Relaxed structures: HfAlC2

Biaxial strain was applied to HfAlC2 in the (0001) plane. Positive strain is tensile. Indices refer to the conventional cell of the ordered crystal (R-3m). On the cubic axes of the simpler crystal in which Al and Hf aren't told apart, (0001) is of the type {111}. The atoms and the rest of the lattice relaxed, so that the only stress is the imposed one.

HfAlC2 (R-3m), relaxed in PBE (VASP):
{"group": "R-3m", "cell": {"a": 3.231, "c": 15.037}, "sites": [["Al", "3b", 0, 0, 0.5], ["C", "6c", 0, 0, 0.2467], ["Hf", "3a", 0, 0, 0]]}

HfAlC2 (R-3m), relaxed in LAK (VASP):
{"group": "R-3m", "cell": {"a": 3.226, "c": 15.043}, "sites": [["Al", "3b", 0, 0, 0.5], ["C", "6c", 0, 0, 0.2462], ["Hf", "3a", 0, 0, 0]]}

HfAlC2 (R-3m), -1% biaxial strain in the (0001) plane, relaxed in PBE (VASP):
{"group": "R-3m", "cell": {"a": 3.198, "c": 15.152}, "sites": [["Al", "3b", 0, 0, 0.5], ["C", "6c", 0, 0, 0.2464], ["Hf", "3a", 0, 0, 0]]}

HfAlC2 (R-3m), -1% biaxial strain in the (0001) plane, relaxed in LAK (VASP):
{"group": "R-3m", "cell": {"a": 3.194, "c": 15.158}, "sites": [["Al", "3b", 0, 0, 0.5], ["C", "6c", 0, 0, 0.246], ["Hf", "3a", 0, 0, 0]]}

HfAlC2 (R-3m), +1% biaxial strain in the (0001) plane, relaxed in PBE (VASP):
{"group": "R-3m", "cell": {"a": 3.263, "c": 14.926}, "sites": [["Al", "3b", 0, 0, 0.5], ["C", "6c", 0, 0, 0.247], ["Hf", "3a", 0, 0, 0]]}

HfAlC2 (R-3m), +1% biaxial strain in the (0001) plane, relaxed in LAK (VASP):
{"group": "R-3m", "cell": {"a": 3.258, "c": 14.937}, "sites": [["Al", "3b", 0, 0, 0.5], ["C", "6c", 0, 0, 0.2465], ["Hf", "3a", 0, 0, 0]]}

HfAlC2 (R-3m), +2% biaxial strain in the (0001) plane, relaxed in PBE (VASP):
{"group": "R-3m", "cell": {"a": 3.295, "c": 14.816}, "sites": [["Al", "3b", 0, 0, 0.5], ["C", "6c", 0, 0, 0.2472], ["Hf", "3a", 0, 0, 0]]}

HfAlC2 (R-3m), +2% biaxial strain in the (0001) plane, relaxed in LAK (VASP):
{"group": "R-3m", "cell": {"a": 3.29, "c": 14.829}, "sites": [["Al", "3b", 0, 0, 0.5], ["C", "6c", 0, 0, 0.2467], ["Hf", "3a", 0, 0, 0]]}

HfAlC2 (R-3m), +2% biaxial strain in the (0001) plane, other dimensions held, relaxed in PBE (VASP):
{"group": "R-3m", "cell": {"a": 3.295, "c": 15.037}, "sites": [["Al", "3b", 0, 0, 0.5], ["C", "6c", 0, 0, 0.2474], ["Hf", "3a", 0, 0, 0]]}

HfAlC2 (R-3m), +2% biaxial strain in the (0001) plane, other dimensions held, relaxed in LAK (VASP):
{"group": "R-3m", "cell": {"a": 3.29, "c": 15.044}, "sites": [["Al", "3b", 0, 0, 0.5], ["C", "6c", 0, 0, 0.2469], ["Hf", "3a", 0, 0, 0]]}
